Relaxed structures: Sr2PbSnO

In Sr2PbSnO, every Pb atom was replaced by Ca or Ba. Each began in the structure of Sr2PbSnO, and the atoms and the lattice relaxed within its symmetry.

Sr2PbSnO (P4/mmm), unstable to distortion according to a learned potential, relaxed in r2SCAN (VASP):
{"group": "P4/mmm", "cell": {"a": 5.083, "c": 5.134}, "sites": [["O", "1d", 0.5, 0.5, 0.5], ["Pb", "1c", 0.5, 0.5, 0], ["Sn", "1a", 0, 0, 0], ["Sr", "2e", 0, 0.5, 0.5]]}

Sr2PbSnO (P4/mmm), unstable to distortion according to a learned potential, relaxed in MS1 (VASP):
{"group": "P4/mmm", "cell": {"a": 5.09, "c": 5.149}, "sites": [["O", "1d", 0.5, 0.5, 0.5], ["Pb", "1c", 0.5, 0.5, 0], ["Sn", "1a", 0, 0, 0], ["Sr", "2e", 0, 0.5, 0.5]]}

Sr2PbSnO (P4/mmm), unstable to distortion according to a learned potential, relaxed in LAK (VASP):
{"group": "P4/mmm", "cell": {"a": 5.143, "c": 5.242}, "sites": [["O", "1d", 0.5, 0.5, 0.5], ["Pb", "1c", 0.5, 0.5, 0], ["Sn", "1a", 0, 0, 0], ["Sr", "2e", 0, 0.5, 0.5]]}

Sr2PbSnO (P4/mmm), unstable to distortion according to a learned potential, relaxed in SOGGA11-X (VASP):
{"group": "P4/mmm", "cell": {"a": 5.062, "c": 5.184}, "sites": [["O", "1d", 0.5, 0.5, 0.5], ["Pb", "1c", 0.5, 0.5, 0], ["Sn", "1a", 0, 0, 0], ["Sr", "2e", 0, 0.5, 0.5]]}

Sr2PbSnO (P4/mmm), unstable to distortion according to a learned potential, relaxed in BLYP (SIESTA):
{"group": "P4/mmm", "cell": {"a": 5.204, "c": 5.293}, "sites": [["O", "1d", 0.5, 0.5, 0.5], ["Pb", "1c", 0.5, 0.5, 0], ["Sn", "1a", 0, 0, 0], ["Sr", "2e", 0, 0.5, 0.5]]}

Sr2CaSnO (P4/mmm), relaxed in PBEsol (VASP):
{"group": "P4/mmm", "cell": {"a": 5.069, "c": 4.864}, "sites": [["Ca", "1c", 0.5, 0.5, 0], ["O", "1d", 0.5, 0.5, 0.5], ["Sn", "1a", 0, 0, 0], ["Sr", "2e", 0, 0.5, 0.5]]}

Sr2CaSnO (P4/mmm), relaxed in MS1 (VASP):
{"group": "P4/mmm", "cell": {"a": 5.141, "c": 4.96}, "sites": [["Ca", "1c", 0.5, 0.5, 0], ["O", "1d", 0.5, 0.5, 0.5], ["Sn", "1a", 0, 0, 0], ["Sr", "2e", 0, 0.5, 0.5]]}

Sr2CaSnO (P4/mmm), relaxed in LAK (VASP):
{"group": "P4/mmm", "cell": {"a": 5.16, "c": 4.969}, "sites": [["Ca", "1c", 0.5, 0.5, 0], ["O", "1d", 0.5, 0.5, 0.5], ["Sn", "1a", 0, 0, 0], ["Sr", "2e", 0, 0.5, 0.5]]}

Sr2CaSnO (P4/mmm), relaxed in SOGGA11-X (VASP):
{"group": "P4/mmm", "cell": {"a": 5.12, "c": 4.921}, "sites": [["Ca", "1c", 0.5, 0.5, 0], ["O", "1d", 0.5, 0.5, 0.5], ["Sn", "1a", 0, 0, 0], ["Sr", "2e", 0, 0.5, 0.5]]}

Sr2CaSnO (P4/mmm), relaxed in HSE06 (VASP):
{"group": "P4/mmm", "cell": {"a": 5.116, "c": 4.929}, "sites": [["Ca", "1c", 0.5, 0.5, 0], ["O", "1d", 0.5, 0.5, 0.5], ["Sn", "1a", 0, 0, 0], ["Sr", "2e", 0, 0.5, 0.5]]}

Sr2CaSnO (P4/mmm), relaxed in BLYP (SIESTA):
{"group": "P4/mmm", "cell": {"a": 5.215, "c": 4.983}, "sites": [["Ca", "1c", 0.5, 0.5, 0], ["O", "1d", 0.5, 0.5, 0.5], ["Sn", "1a", 0, 0, 0], ["Sr", "2e", 0, 0.5, 0.5]]}

BaSr2SnO (P4/mmm), relaxed in MS1 (VASP):
{"group": "P4/mmm", "cell": {"a": 5.247, "c": 5.372}, "sites": [["Ba", "1c", 0.5, 0.5, 0], ["O", "1d", 0.5, 0.5, 0.5], ["Sn", "1a", 0, 0, 0], ["Sr", "2e", 0, 0.5, 0.5]]}

BaSr2SnO (P4/mmm), relaxed in LAK (VASP):
{"group": "P4/mmm", "cell": {"a": 5.279, "c": 5.423}, "sites": [["Ba", "1c", 0.5, 0.5, 0], ["O", "1d", 0.5, 0.5, 0.5], ["Sn", "1a", 0, 0, 0], ["Sr", "2e", 0, 0.5, 0.5]]}

BaSr2SnO (P4/mmm), relaxed in BLYP (SIESTA):
{"group": "P4/mmm", "cell": {"a": 5.317, "c": 5.503}, "sites": [["Ba", "1c", 0.5, 0.5, 0], ["O", "1d", 0.5, 0.5, 0.5], ["Sn", "1a", 0, 0, 0], ["Sr", "2e", 0, 0.5, 0.5]]}

Sr2CaSnO (P4/mmm), held on the lattice of Sr2PbSnO, relaxed in r2SCAN (VASP):
{"group": "P4/mmm", "cell": {"a": 5.083, "c": 5.134}, "sites": [["Ca", "1c", 0.5, 0.5, 0], ["O", "1d", 0.5, 0.5, 0.5], ["Sn", "1a", 0, 0, 0], ["Sr", "2e", 0, 0.5, 0.5]]}

Sr2CaSnO (P4/mmm), held on the lattice of Sr2PbSnO, relaxed in PBEsol (VASP):
{"group": "P4/mmm", "cell": {"a": 5.028, "c": 5.086}, "sites": [["Ca", "1c", 0.5, 0.5, 0], ["O", "1d", 0.5, 0.5, 0.5], ["Sn", "1a", 0, 0, 0], ["Sr", "2e", 0, 0.5, 0.5]]}

Sr2CaSnO (P4/mmm), held on the lattice of Sr2PbSnO, relaxed in MS1 (VASP):
{"group": "P4/mmm", "cell": {"a": 5.09, "c": 5.149}, "sites": [["Ca", "1c", 0.5, 0.5, 0], ["O", "1d", 0.5, 0.5, 0.5], ["Sn", "1a", 0, 0, 0], ["Sr", "2e", 0, 0.5, 0.5]]}

Sr2CaSnO (P4/mmm), held on the lattice of Sr2PbSnO, relaxed in LAK (VASP):
{"group": "P4/mmm", "cell": {"a": 5.143, "c": 5.242}, "sites": [["Ca", "1c", 0.5, 0.5, 0], ["O", "1d", 0.5, 0.5, 0.5], ["Sn", "1a", 0, 0, 0], ["Sr", "2e", 0, 0.5, 0.5]]}

Sr2CaSnO (P4/mmm), held on the lattice of Sr2PbSnO, relaxed in SOGGA11-X (VASP):
{"group": "P4/mmm", "cell": {"a": 5.061, "c": 5.183}, "sites": [["Ca", "1c", 0.5, 0.5, 0], ["O", "1d", 0.5, 0.5, 0.5], ["Sn", "1a", 0, 0, 0], ["Sr", "2e", 0, 0.5, 0.5]]}

Sr2CaSnO (P4/mmm), held on the lattice of Sr2PbSnO, relaxed in HSE06 (VASP):
{"group": "P4/mmm", "cell": {"a": 5.058, "c": 5.143}, "sites": [["Ca", "1c", 0.5, 0.5, 0], ["O", "1d", 0.5, 0.5, 0.5], ["Sn", "1a", 0, 0, 0], ["Sr", "2e", 0, 0.5, 0.5]]}

Sr2CaSnO (P4/mmm), held on the lattice of Sr2PbSnO, relaxed in BLYP (SIESTA):
{"group": "P4/mmm", "cell": {"a": 5.204, "c": 5.293}, "sites": [["Ca", "1c", 0.5, 0.5, 0], ["O", "1d", 0.5, 0.5, 0.5], ["Sn", "1a", 0, 0, 0], ["Sr", "2e", 0, 0.5, 0.5]]}
